Computed properties of Ta2WMo (P4/mmm)

The starting structure is a calculated one from the Alexandria database (agm003192813).

Method
Structure relaxed by r2SCAN in our DFT code. Relaxed separately: PBEsol (our DFT code).

Computing times, on virtual CPUs of a shared AMD EPYC server
Method | k-points | One run
r2SCAN (our DFT code) | 12×12×6 | 33 s on 1 CPU
PBEsol (our DFT code) | 12×12×6 | 15 s on 1 CPU
rMS-RPBEl (VASP) | 12×12×6 | not given
LAK (VASP) | 12×12×6 | not given
HSE06 (our DFT code) | 10×10×5 | 28 s on 4 CPUs
HISS+SOC (our DFT code) | 10×10×5 | 1.8 min on 12 CPUs
PBEsol+DMFT (w2dynamics) | 16×16×8 | not given
One run is the wall time to compute the 4-atom cell from scratch, at fixed geometry with those k-points, plus any analysis of its bands, orbitals and charges, which differs between methods. DMFT's k-points and times are for primitive cells, which can have fewer atoms, and one run covers its bands and all the iterations of its loop.

The plasma energy is the unscreened one, from the bands' slopes on the Fermi surface, which was sampled on a fine grid of its own, and not on the k-mesh. It is not the plasmon's energy, which is shifted by transitions between bands. Among metals that have been measured, Drude fits to optical data mostly come within 10% of such values for simple and noble metals. They are up to about 40% lower for transition metals and their compounds, and lower still for strongly correlated ones. The mean over directions is a root mean square. Spin-orbit coupling can matter with Ta and W: in tests on metals with 5d elements, it lowered the plasma energy by 5% typically and 17% at most. The resistivity is only the part that phonons cause in a perfect, ordered crystal, by the Boltzmann equation with harmonic phonons and no thermal expansion. In tests, half of 74 compounds measured 1.1 to 2 times r2SCAN's value, or 1.2 to 2.1 times PBEsol's, in part from their defects. A quarter measured more, carbides often several times as much, and a few about a third less than was computed. Spin-orbit coupling is left out, and can matter with Ta or W: in tests with Ta, W, Re, Ir and Pt, leaving it out put the resistivity 4 to 36% low. The mean over directions is the inverse of the mean conductivity, and is near a polycrystal's value.

Structure
The crystal is tetragonal (P4/mmm). Its primitive cell in POSCAR format:
Ta2WMo
1.0
3.2191 0 0
0 3.2191 0
0 0 6.4471
Mo Ta W
1 2 1
Direct
0.5 0.5 0.5
0 0 0.2513
0 0 0.7487
0.5 0.5 0

Stability
At 0 K, r2SCAN finds no imaginary vibration in a supercell of 128 atoms.

Properties
Formation energy (eV/atom): r2SCAN gives −0.147, PBEsol gives −0.146
Volume per atom (Å³): r2SCAN gives 16.70, PBEsol gives 16.40
Resistivity from phonons at 300 K (mean over directions), in μΩ cm: r2SCAN gives 6.4, PBEsol gives 4.8
Drude plasma energy (mean over directions), in eV: r2SCAN gives 7.78, PBEsol gives 7.94

It has no band gap in r2SCAN, and the states at the Fermi level are mainly Ta d, Mo d and W d. It has none in HSE06 or HISS+SOC either. Dynamical mean-field theory (PBEsol+DMFT in w2dynamics; U = 3.2 eV and J = 0.53 eV on Mo d) describes the paramagnet at 600 K. Such results depend on U and J. The paramagnet is a Fermi liquid. It has a mass enhancement of 1.0 and no large unscreened d moment.